Crystal record: Nb2NiPt3 (C2)

Nb2NiPt3 was derived from NbPt2 (Immm) by replacing 25% of the Pt by Ni in an ordered pattern.

The geometry is from PBEsol (420 eV cutoff) under symmetry constraints. Values from the machine-learned potential PET-OMat-S follow a separate relaxation.

Computing times, on virtual CPUs of a shared AMD EPYC server
Method | k-points | One run
PBEsol | 9×8×9 | 1.9 min on 1 CPU
r2SCAN | 9×8×9 | 88 s on 1 CPU
PET-OMat-S | n/a | under 1 s on 1 CPU
One run is the wall time to compute the 6-atom cell from scratch, at fixed geometry with those k-points, plus any analysis of its bands, orbitals and charges, which differs between methods.

The properties listed below are for a state with no moment on Ni. The density of states is a broadened average over interpolated bands, and can be 20% or more from the value at the Fermi level itself.

The crystal is monoclinic (C2). Its primitive cell in extended XYZ format, in Å:
6
Lattice="2.7634 3.8977 0 2.7557 -3.8922 0 -1.3817 -1.9489 -4.1611" pbc="T T T"
Nb 0 0 -0.013
Nb 2.76 0.003 -0.011
Ni 1.378 -1.946 -1.392
Pt 1.382 1.949 -1.361
Pt 0 0 -2.745
Pt 2.76 0.003 -2.8

Formation energy (eV/atom): PBEsol gives −0.621, PET-OMat-S gives −0.586
Volume per atom (Å³): PBEsol gives 14.91, PET-OMat-S gives 15.49
Bulk modulus (GPa): PBEsol gives 260, PET-OMat-S gives 221
Density of states within 0.4 eV of E_F (states/eV per atom): PBEsol gives 0.63
Shear modulus (GPa): PBEsol gives 108, PET-OMat-S gives 98
Debye temperature from elasticity (K): PBEsol gives 359, PET-OMat-S gives 343

It has no band gap in PBEsol, and the states at the Fermi level are mainly Nb d and Pt d.

At 0 K, PBEsol finds no imaginary vibration at the zone centre.